Relaxed structures: LaFe4P12

In LaFe4P12, every P atom was replaced by As or Sb. Each began in the structure of LaFe4P12, and the atoms and the lattice relaxed within its symmetry.

LaFe4As12 (Im-3), held on the lattice of LaFe4P12, relaxed in PBE (Quantum ESPRESSO):
{"group": "Im-3", "cell": {"a": 7.825}, "sites": [["As", "24g", 0, 0.157, 0.3459], ["Fe", "8c", 0.25, 0.25, 0.25], ["La", "2a", 0, 0, 0]]}
